Relaxed structures from a DFT study of Si on As's site in InAs (F-43m)

They can include metastable forms and reference structures, such as a clean host or a free molecule. Learned potentials proposed many of the starting structures, and made any amorphous part.

A periodic cell (As26In27Si, charge -1), relaxed in r2SCAN+rVV10:
54
Lattice="9.1235 0 -9.1235 0 9.1235 -9.1235 9.1235 9.1235 0" pbc="T T T"
In 9.172 9.162 -18.195
Si 10.64 10.671 -16.762
As 13.678 13.671 -16.761
As 16.72 16.722 -16.75
In 12.097 9.189 -15.291
In 9.164 12.107 -15.267
In 9.113 6.095 -15.206
In 15.187 12.168 -15.212
In 12.171 15.178 -15.216
In 15.206 18.234 -15.21
As 10.651 7.619 -13.713
As 13.669 10.617 -13.715
As 7.595 10.651 -13.707
As 10.619 13.671 -13.71
As 16.729 13.667 -13.692
As 13.676 16.709 -13.693
In 12.157 6.105 -12.19
In 9.113 9.122 -12.19
In 15.208 9.155 -12.177
In 12.167 12.165 -12.199
In 9.144 15.207 -12.174
In 15.206 15.193 -12.171
In 9.129 3.05 -12.139
In 3.053 9.117 -12.149
As 10.677 4.571 -10.655
As 7.609 7.59 -10.655
As 13.69 7.607 -10.664
As 10.64 10.641 -10.665
As 4.581 10.656 -10.663
As 7.604 13.686 -10.659
As 13.681 13.666 -10.652
As 16.738 10.622 -10.64
As 10.629 16.728 -10.646
In 6.111 3.049 -9.128
In 3.057 6.103 -9.136
In 9.135 6.071 -9.131
In 6.085 9.121 -9.137
In 12.169 9.129 -9.137
In 3.007 12.111 -9.109
In 9.128 12.168 -9.13
As 7.613 4.566 -7.591
As 4.562 7.617 -7.599
As 10.653 7.599 -7.609
As 7.603 10.643 -7.608
As 13.69 10.645 -7.612
As 10.644 13.697 -7.614
In 6.092 6.102 -6.1
In 9.135 9.129 -6.082
In 12.163 12.17 -6.091
As 4.561 4.576 -4.581
As 7.608 7.608 -4.561
As 10.652 10.645 -4.553
In 6.085 3.051 -3.067
In 6.079 6.082 -0.006

A periodic cell (As26In27Si, charge +1), relaxed in r2SCAN+rVV10:
54
Lattice="9.1235 0 -9.1235 0 9.1235 -9.1235 9.1235 9.1235 0" pbc="T T T"
In 9.636 9.614 -18.166
As 12.914 12.898 -16.659
As 17.072 17.065 -16.697
Si 11.12 11.118 -16.342
In 12.232 9.133 -15.141
In 9.161 12.251 -15.113
As 16.569 13.679 -13.912
As 13.69 16.572 -13.946
As 10.648 7.637 -13.674
As 7.622 10.68 -13.663
As 13.721 10.563 -13.492
As 10.572 13.745 -13.463
In 15.157 15.177 -12.254
In 9.109 9.13 -12.143
In 12.156 12.15 -12.09
In 15.283 9.099 -12.03
In 9.092 15.302 -11.985
As 10.419 4.609 -10.887
As 4.595 10.446 -10.885
As 7.545 7.564 -10.718
As 13.665 7.563 -10.563
As 10.626 10.619 -10.598
As 16.831 10.664 -10.587
As 13.707 13.691 -10.639
As 10.718 16.829 -10.591
As 7.577 13.659 -10.521
In 6.13 3.071 -9.131
In 3.086 6.106 -9.125
In 9.04 6.07 -9.149
In 6.053 9.069 -9.149
In 12.162 9.136 -9.068
In 9.154 12.138 -9.041
As 10.603 7.549 -7.655
As 7.609 4.563 -7.554
As 4.579 7.596 -7.559
As 7.557 10.588 -7.636
As 13.71 10.671 -7.62
As 10.675 13.708 -7.603
In 6.123 0.059 -6.103
In 11.979 5.899 -6.142
In 0.032 6.102 -6.095
In 9.084 9.064 -6.115
In 5.912 11.988 -6.135
In 12.17 12.159 -6.097
In 6.097 6.088 -6.048
As 4.552 4.561 -4.562
As 10.616 10.609 -4.647
As 7.602 7.588 -4.503
In 12.155 8.947 -3.289
In 8.944 12.128 -3.267
In 6.086 3.082 -3.051
In 3.047 6.098 -3.07
In 2.874 2.902 -0.689
In 6.511 6.525 -0.119

A periodic cell (As63In64Si, charge -1), relaxed in r2SCAN+rVV10:
128
Lattice="-12.1647 0 12.1647 0 12.1647 12.1647 -12.1647 12.1647 0" pbc="T T T"
In -6.078 3.038 3.039
In -9.127 6.088 3.038
In -12.172 9.139 3.044
In -15.193 12.156 3.043
As -4.562 4.563 4.561
As -7.603 7.606 4.559
As -10.631 10.648 4.554
As -13.687 13.699 4.555
In -9.126 3.037 6.09
In -12.168 6.081 6.086
In -6.084 6.084 6.078
In -9.133 9.13 6.075
In -12.172 12.161 6.061
In -15.205 15.199 6.078
As -7.601 4.563 7.601
As -10.644 7.604 7.6
As -4.562 7.604 7.602
As -13.685 10.643 7.601
As -7.605 10.645 7.599
As -16.727 13.684 7.601
As -10.647 13.683 7.589
As -13.686 16.725 7.6
In -12.164 3.042 9.149
In -15.204 6.078 9.127
In -9.127 6.085 9.121
In -18.246 9.12 9.123
In -12.167 9.121 9.122
In -6.085 9.128 9.122
In -21.284 12.159 9.146
In -15.206 12.162 9.121
In -9.129 12.168 9.116
In -18.247 15.201 9.122
In -12.162 15.202 9.116
In -6.082 15.207 9.123
In -15.205 18.245 9.124
As -10.621 4.562 10.644
As -13.681 7.598 10.646
As -7.601 7.604 10.643
As -16.726 10.643 10.643
As -10.643 10.643 10.643
As -4.563 10.644 10.643
As -19.765 13.701 10.644
As -13.684 13.684 10.643
As -7.604 13.682 10.643
As -16.726 16.726 10.643
As -10.646 16.725 10.643
As -13.685 19.766 10.644
In -15.184 3.042 12.166
In -18.245 6.081 12.163
In -12.162 6.061 12.163
In -21.283 9.141 12.162
In -15.204 9.121 12.161
In -9.126 9.118 12.167
In -24.281 12.211 12.218
In -18.261 12.162 12.161
In -12.165 12.163 12.164
In -6.078 12.167 12.169
In -21.336 15.152 12.209
In -15.21 15.202 12.167
In -9.123 15.206 12.164
In -18.25 18.243 12.169
In -12.161 18.252 12.169
In -15.207 21.287 12.169
As -13.682 4.561 13.703
As -16.726 7.603 13.683
As -10.642 7.591 13.686
As -19.77 10.649 13.7
As -13.684 10.642 13.686
As -7.603 10.641 13.686
Si -22.81 13.687 13.678
As -16.734 13.684 13.685
As -10.644 13.685 13.686
As -4.553 13.684 13.686
As -19.77 16.719 13.665
As -13.685 16.725 13.684
As -7.604 16.726 13.687
As -16.728 19.764 13.684
As -10.644 19.779 13.685
As -13.687 22.807 13.667
In -21.344 12.217 15.148
In -15.205 6.083 15.199
In -18.249 9.128 15.197
In -12.16 9.118 15.204
In -15.208 12.167 15.203
In -9.122 12.163 15.208
In -24.282 15.15 15.152
In -18.267 15.205 15.206
In -12.165 15.206 15.208
In -21.287 18.22 15.206
In -15.21 18.245 15.208
In -18.249 21.281 15.209
As -13.685 7.604 16.727
As -16.727 10.645 16.725
As -10.643 10.642 16.728
As -19.773 13.665 16.719
As -13.683 13.683 16.729
As -7.603 13.685 16.728
As -22.829 16.719 16.721
As -16.729 16.72 16.724
As -10.642 16.726 16.728
As -19.771 19.759 16.724
As -13.686 19.765 16.726
As -16.728 22.804 16.726
In -15.204 9.127 18.246
In -18.251 12.173 18.242
In -21.288 15.205 18.224
In -15.205 15.207 18.249
In -24.323 18.244 18.244
In -18.248 18.241 18.247
In -21.284 21.283 18.247
In -15.208 21.284 18.249
In -18.247 24.324 18.249
In -12.158 12.168 18.256
As -13.684 10.645 19.769
As -16.728 13.685 19.766
As -10.641 13.684 19.783
As -19.772 16.72 19.764
As -13.681 16.721 19.773
As -22.809 19.765 19.767
As -16.726 19.76 19.769
As -19.769 22.807 19.77
In -15.205 12.172 21.29
In -21.286 18.246 21.286
In -24.322 21.289 21.29
As -13.683 13.665 22.812
As -16.724 16.72 22.813
As -19.769 19.766 22.81
As -22.826 22.809 22.813

A periodic cell (As26In27Si, charge -1), relaxed in HSE06:
54
Lattice="9.1235 0 -9.1235 0 9.1235 -9.1235 9.1235 9.1235 0" pbc="T T T"
In 9.172 9.162 -18.195
Si 10.64 10.671 -16.762
As 13.678 13.671 -16.761
As 16.72 16.722 -16.75
In 12.097 9.189 -15.291
In 9.164 12.107 -15.267
In 9.113 6.095 -15.206
In 15.187 12.168 -15.212
In 12.171 15.178 -15.216
In 15.206 18.234 -15.21
As 10.651 7.619 -13.713
As 13.669 10.617 -13.715
As 7.595 10.651 -13.707
As 10.619 13.671 -13.71
As 16.729 13.667 -13.692
As 13.676 16.709 -13.693
In 12.157 6.105 -12.19
In 9.113 9.122 -12.19
In 15.208 9.155 -12.177
In 12.167 12.165 -12.199
In 9.144 15.207 -12.174
In 15.206 15.193 -12.171
In 9.129 3.05 -12.139
In 3.053 9.117 -12.149
As 10.677 4.571 -10.655
As 7.609 7.59 -10.655
As 13.69 7.607 -10.664
As 10.64 10.641 -10.665
As 4.581 10.656 -10.663
As 7.604 13.686 -10.659
As 13.681 13.666 -10.652
As 16.738 10.622 -10.64
As 10.629 16.728 -10.646
In 6.111 3.049 -9.128
In 3.057 6.103 -9.136
In 9.135 6.071 -9.131
In 6.085 9.121 -9.137
In 12.169 9.129 -9.137
In 3.007 12.111 -9.109
In 9.128 12.168 -9.13
As 7.613 4.566 -7.591
As 4.562 7.617 -7.599
As 10.653 7.599 -7.609
As 7.603 10.643 -7.608
As 13.69 10.645 -7.612
As 10.644 13.697 -7.614
In 6.092 6.102 -6.1
In 9.135 9.129 -6.082
In 12.163 12.17 -6.091
As 4.561 4.576 -4.581
As 7.608 7.608 -4.561
As 10.652 10.645 -4.553
In 6.085 3.051 -3.067
In 6.079 6.082 -0.006

A periodic cell (As26In27Si, net moment 1 μB), relaxed in HSE06:
54
Lattice="9.1235 0 -9.1235 0 9.1235 -9.1235 9.1235 9.1235 0" pbc="T T T"
In 9.174 9.167 -18.211
Si 10.643 10.642 -16.744
As 13.692 13.683 -16.748
As 16.73 16.722 -16.747
In 12.112 9.176 -15.268
In 15.196 12.163 -15.212
In 18.24 15.212 -15.211
As 10.65 7.602 -13.705
As 7.608 10.641 -13.708
As 13.68 10.619 -13.707
As 10.638 13.677 -13.697
As 16.726 13.672 -13.695
As 13.686 16.718 -13.694
In 9.121 3.042 -12.157
In 9.125 9.124 -12.183
In 15.211 9.147 -12.179
In 12.173 12.16 -12.188
In 15.207 15.199 -12.175
In 12.163 18.242 -12.166
As 10.655 4.566 -10.661
As 7.599 7.601 -10.658
As 13.694 7.6 -10.663
As 10.646 10.637 -10.659
As 7.609 13.677 -10.655
As 13.686 13.672 -10.657
As 4.554 10.644 -10.647
As 16.734 10.621 -10.647
As 10.637 16.719 -10.649
In 6.099 3.042 -9.138
In 12.123 3.043 -9.094
In 3.053 6.09 -9.137
In 9.125 6.089 -9.137
In 6.08 9.128 -9.128
In 12.171 9.124 -9.139
In 9.132 12.164 -9.13
As 7.602 4.564 -7.608
As 4.559 7.603 -7.606
As 10.648 7.6 -7.613
As 7.608 10.639 -7.61
As 13.689 10.64 -7.617
As 10.645 13.688 -7.614
In 9.164 3.036 -6.138
In 6.082 6.1 -6.095
In 12.169 6.077 -6.093
In 9.129 9.126 -6.086
In 15.209 9.119 -6.097
In 12.161 12.163 -6.098
As 4.559 4.559 -4.579
As 7.605 7.597 -4.566
As 10.647 10.643 -4.565
In 6.081 3.058 -3.055
In 3.041 6.101 -3.061
In 9.135 6.088 -3.049
In 6.091 6.096 -0.012

A periodic cell (As26In27Si, charge +1), relaxed in HSE06:
54
Lattice="9.1235 0 -9.1235 0 9.1235 -9.1235 9.1235 9.1235 0" pbc="T T T"
In 9.62 9.605 -18.178
As 17.067 17.059 -16.701
As 12.899 12.88 -16.624
Si 11.105 11.103 -16.335
In 12.232 9.127 -15.136
In 9.153 12.247 -15.114
As 16.573 13.683 -13.907
As 13.688 16.577 -13.936
As 10.646 7.628 -13.672
As 7.618 10.673 -13.664
As 13.713 10.567 -13.498
As 10.576 13.732 -13.473
In 15.155 15.174 -12.252
In 9.111 9.129 -12.144
In 12.159 12.151 -12.085
In 15.281 9.105 -12.038
In 9.103 15.297 -11.999
As 10.427 4.604 -10.881
As 4.595 10.454 -10.88
As 7.547 7.563 -10.72
As 13.665 7.575 -10.571
As 10.625 10.621 -10.595
As 16.83 10.668 -10.593
As 13.708 13.693 -10.633
As 10.714 16.831 -10.595
As 7.584 13.662 -10.537
In 9.042 6.069 -9.15
In 6.053 9.065 -9.151
In 6.131 3.069 -9.13
In 3.083 6.11 -9.126
In 12.16 9.136 -9.063
In 9.151 12.143 -9.041
As 10.6 7.552 -7.651
As 7.608 4.565 -7.557
As 4.579 7.596 -7.561
As 7.556 10.588 -7.638
As 13.713 10.671 -7.618
As 10.677 13.71 -7.605
In 6.121 0.052 -6.105
In 11.976 5.905 -6.135
In 0.031 6.101 -6.1
In 9.082 9.068 -6.111
In 5.918 11.984 -6.127
In 12.169 12.158 -6.096
In 6.099 6.09 -6.05
As 4.554 4.562 -4.566
As 10.616 10.61 -4.642
As 7.604 7.591 -4.501
In 12.155 8.954 -3.282
In 8.95 12.132 -3.266
In 6.086 3.079 -3.057
In 3.049 6.094 -3.07
In 2.893 2.917 -0.668
In 6.53 6.542 -0.155

A periodic cell (As26In27Si, charge -1), relaxed in DD-RSH-CAM:
54
Lattice="9.1235 0 -9.1235 0 9.1235 -9.1235 9.1235 9.1235 0" pbc="T T T"
In 9.172 9.162 -18.195
Si 10.64 10.671 -16.762
As 13.678 13.671 -16.761
As 16.72 16.722 -16.75
In 12.097 9.189 -15.291
In 9.164 12.107 -15.267
In 9.113 6.095 -15.206
In 15.187 12.168 -15.212
In 12.171 15.178 -15.216
In 15.206 18.234 -15.21
As 10.651 7.619 -13.713
As 13.669 10.617 -13.715
As 7.595 10.651 -13.707
As 10.619 13.671 -13.71
As 16.729 13.667 -13.692
As 13.676 16.709 -13.693
In 12.157 6.105 -12.19
In 9.113 9.122 -12.19
In 15.208 9.155 -12.177
In 12.167 12.165 -12.199
In 9.144 15.207 -12.174
In 15.206 15.193 -12.171
In 9.129 3.05 -12.139
In 3.053 9.117 -12.149
As 10.677 4.571 -10.655
As 7.609 7.59 -10.655
As 13.69 7.607 -10.664
As 10.64 10.641 -10.665
As 4.581 10.656 -10.663
As 7.604 13.686 -10.659
As 13.681 13.666 -10.652
As 16.738 10.622 -10.64
As 10.629 16.728 -10.646
In 6.111 3.049 -9.128
In 3.057 6.103 -9.136
In 9.135 6.071 -9.131
In 6.085 9.121 -9.137
In 12.169 9.129 -9.137
In 3.007 12.111 -9.109
In 9.128 12.168 -9.13
As 7.613 4.566 -7.591
As 4.562 7.617 -7.599
As 10.653 7.599 -7.609
As 7.603 10.643 -7.608
As 13.69 10.645 -7.612
As 10.644 13.697 -7.614
In 6.092 6.102 -6.1
In 9.135 9.129 -6.082
In 12.163 12.17 -6.091
As 4.561 4.576 -4.581
As 7.608 7.608 -4.561
As 10.652 10.645 -4.553
In 6.085 3.051 -3.067
In 6.079 6.082 -0.006

A periodic cell (As26In27Si, net moment 1 μB), relaxed in DD-RSH-CAM:
54
Lattice="9.1235 0 -9.1235 0 9.1235 -9.1235 9.1235 9.1235 0" pbc="T T T"
In 9.173 9.166 -18.211
Si 10.643 10.644 -16.745
As 13.693 13.683 -16.748
As 16.73 16.722 -16.746
In 12.112 9.175 -15.268
In 15.195 12.163 -15.212
In 18.24 15.212 -15.21
As 10.65 7.602 -13.704
As 7.607 10.643 -13.708
As 13.679 10.618 -13.708
As 10.638 13.677 -13.697
As 16.726 13.671 -13.694
As 13.686 16.718 -13.694
In 9.121 3.042 -12.156
In 9.124 9.124 -12.183
In 15.211 9.147 -12.179
In 12.173 12.16 -12.189
In 15.207 15.199 -12.175
In 12.164 18.243 -12.165
As 10.656 4.567 -10.661
As 7.599 7.602 -10.658
As 13.694 7.6 -10.664
As 10.646 10.637 -10.659
As 7.609 13.677 -10.655
As 13.686 13.671 -10.656
As 4.554 10.645 -10.648
As 16.734 10.62 -10.647
As 10.637 16.718 -10.65
In 6.1 3.042 -9.138
In 12.125 3.043 -9.095
In 3.053 6.091 -9.137
In 9.125 6.089 -9.137
In 6.08 9.129 -9.129
In 12.171 9.124 -9.139
In 9.132 12.164 -9.13
As 7.602 4.565 -7.608
As 4.56 7.604 -7.605
As 10.649 7.6 -7.613
As 7.608 10.639 -7.609
As 13.689 10.64 -7.617
As 10.645 13.688 -7.614
In 9.163 3.036 -6.137
In 6.082 6.1 -6.094
In 12.17 6.076 -6.093
In 9.129 9.126 -6.085
In 15.209 9.119 -6.097
In 12.16 12.163 -6.098
As 4.559 4.558 -4.58
As 7.606 7.597 -4.566
As 10.647 10.643 -4.564
In 6.081 3.058 -3.055
In 3.041 6.101 -3.062
In 9.135 6.087 -3.049
In 6.092 6.095 -0.013

A periodic cell (As26In27Si, charge +1), relaxed in DD-RSH-CAM:
54
Lattice="9.1235 0 -9.1235 0 9.1235 -9.1235 9.1235 9.1235 0" pbc="T T T"
In 9.636 9.614 -18.166
As 12.914 12.898 -16.659
As 17.072 17.065 -16.697
Si 11.12 11.118 -16.342
In 12.232 9.133 -15.141
In 9.161 12.251 -15.113
As 16.569 13.679 -13.912
As 13.69 16.572 -13.946
As 10.648 7.637 -13.674
As 7.622 10.68 -13.663
As 13.721 10.563 -13.492
As 10.572 13.745 -13.463
In 15.157 15.177 -12.254
In 9.109 9.13 -12.143
In 12.156 12.15 -12.09
In 15.283 9.099 -12.03
In 9.092 15.302 -11.985
As 10.419 4.609 -10.887
As 4.595 10.446 -10.885
As 7.545 7.564 -10.718
As 13.665 7.563 -10.563
As 10.626 10.619 -10.598
As 16.831 10.664 -10.587
As 13.707 13.691 -10.639
As 10.718 16.829 -10.591
As 7.577 13.659 -10.521
In 6.13 3.071 -9.131
In 3.086 6.106 -9.125
In 9.04 6.07 -9.149
In 6.053 9.069 -9.149
In 12.162 9.136 -9.068
In 9.154 12.138 -9.041
As 10.603 7.549 -7.655
As 7.609 4.563 -7.554
As 4.579 7.596 -7.559
As 7.557 10.588 -7.636
As 13.71 10.671 -7.62
As 10.675 13.708 -7.603
In 6.123 0.059 -6.103
In 11.979 5.899 -6.142
In 0.032 6.102 -6.095
In 9.084 9.064 -6.115
In 5.912 11.988 -6.135
In 12.17 12.159 -6.097
In 6.097 6.088 -6.048
As 4.552 4.561 -4.562
As 10.616 10.609 -4.647
As 7.602 7.588 -4.503
In 12.155 8.947 -3.289
In 8.944 12.128 -3.267
In 6.086 3.082 -3.051
In 3.047 6.098 -3.07
In 2.874 2.902 -0.689
In 6.511 6.525 -0.119
